Relaxed structures: CsK2Au3Sb2

In CsK2Au3Sb2, one Cs atom in 4 was replaced by Na, Rb or Ba. All runs used one cell of 32 atoms, in which the atoms and the lattice relaxed.

Na substituting for Cs in CsK2Au3Sb2 (R-3m), 1 in 4, relaxed in r2SCAN (VASP):
{"group": "R3m", "cell": {"a": 12.798, "c": 22.014}, "sites": [["Au", "9b", 0.0888, 0.1776, 0.1744], ["Au", "9b", 0.1667, 0.0834, 0.8276], ["Au", "18c", 0.0105, 0.2609, 0.5031], ["Cs", "9b", 0.1681, 0.3363, 0.3343], ["K", "3a", 0, 0, 0.4197], ["K", "3a", 0, 0, 0.5769], ["K", "9b", 0.169, 0.3381, 0.9184], ["K", "9b", 0.1777, 0.3553, 0.7541], ["Na", "3a", 0, 0, 0.9379], ["Sb", "3a", 0, 0, 0.2552], ["Sb", "3a", 0, 0, 0.7406], ["Sb", "9b", 0.1719, 0.3438, 0.0863], ["Sb", "9b", 0.1767, 0.3535, 0.5921]]}

Na substituting for Cs in CsK2Au3Sb2 (R-3m), 1 in 4, relaxed in PBEsol (VASP):
{"group": "R3m", "cell": {"a": 12.526, "c": 21.93}, "sites": [["Au", "9b", 0.0893, 0.1787, 0.1742], ["Au", "9b", 0.1664, 0.0832, 0.8295], ["Au", "18c", 0.009, 0.2592, 0.5024], ["Cs", "9b", 0.168, 0.3359, 0.3346], ["K", "3a", 0, 0, 0.42], ["K", "3a", 0, 0, 0.5782], ["K", "9b", 0.1687, 0.3373, 0.9175], ["K", "9b", 0.1762, 0.3524, 0.7536], ["Na", "3a", 0, 0, 0.9436], ["Sb", "3a", 0, 0, 0.2561], ["Sb", "3a", 0, 0, 0.7407], ["Sb", "9b", 0.1711, 0.3423, 0.0834], ["Sb", "9b", 0.1745, 0.3491, 0.5931]]}

Rb substituting for Cs in CsK2Au3Sb2 (R-3m), 1 in 4, relaxed in r2SCAN (VASP):
{"group": "R-3m", "cell": {"a": 12.799, "c": 21.863}, "sites": [["Au", "18g", 0, 0.2519, 0.5], ["Au", "18h", 0.0823, 0.1645, 0.1663], ["Cs", "9e", 0, 0.5, 0], ["K", "6c", 0, 0, 0.4203], ["K", "18h", 0.0001, 0.5, 0.5802], ["Rb", "3a", 0, 0, 0], ["Sb", "6c", 0, 0, 0.2556], ["Sb", "18h", 0.0015, 0.5008, 0.7456]]}

Rb substituting for Cs in CsK2Au3Sb2 (R-3m), 1 in 4, relaxed in PBEsol (VASP):
{"group": "R-3m", "cell": {"a": 12.517, "c": 21.833}, "sites": [["Au", "18g", 0, 0.2517, 0.5], ["Au", "18h", 0.0828, 0.1655, 0.1665], ["Cs", "9e", 0, 0.5, 0], ["K", "6c", 0, 0, 0.4201], ["K", "18h", 0.0002, 0.5001, 0.5803], ["Rb", "3a", 0, 0, 0], ["Sb", "6c", 0, 0, 0.2565], ["Sb", "18h", 0.001, 0.5005, 0.7441]]}

Ba substituting for Cs in CsK2Au3Sb2 (R-3m), 1 in 4, relaxed in r2SCAN (VASP):
{"group": "R-3m", "cell": {"a": 12.766, "c": 21.51}, "sites": [["Au", "18g", 0, 0.2529, 0.5], ["Au", "18h", 0.0785, 0.1569, 0.1598], ["Ba", "3a", 0, 0, 0], ["Cs", "9e", 0, 0.5, 0], ["K", "6c", 0, 0, 0.4203], ["K", "18h", 0.009, 0.5045, 0.4215], ["Sb", "6c", 0, 0, 0.2558], ["Sb", "18h", 0.0017, 0.5008, 0.7432]]}

Ba substituting for Cs in CsK2Au3Sb2 (R-3m), 1 in 4, relaxed in PBEsol (VASP):
{"group": "R-3m", "cell": {"a": 12.461, "c": 21.486}, "sites": [["Au", "18g", 0, 0.2534, 0.5], ["Au", "18h", 0.08, 0.1599, 0.1617], ["Ba", "3a", 0, 0, 0], ["Cs", "9e", 0, 0.5, 0], ["K", "6c", 0, 0, 0.4202], ["K", "18h", 0.0077, 0.5038, 0.4212], ["Sb", "6c", 0, 0, 0.2571], ["Sb", "18h", 0.0014, 0.5007, 0.7416]]}
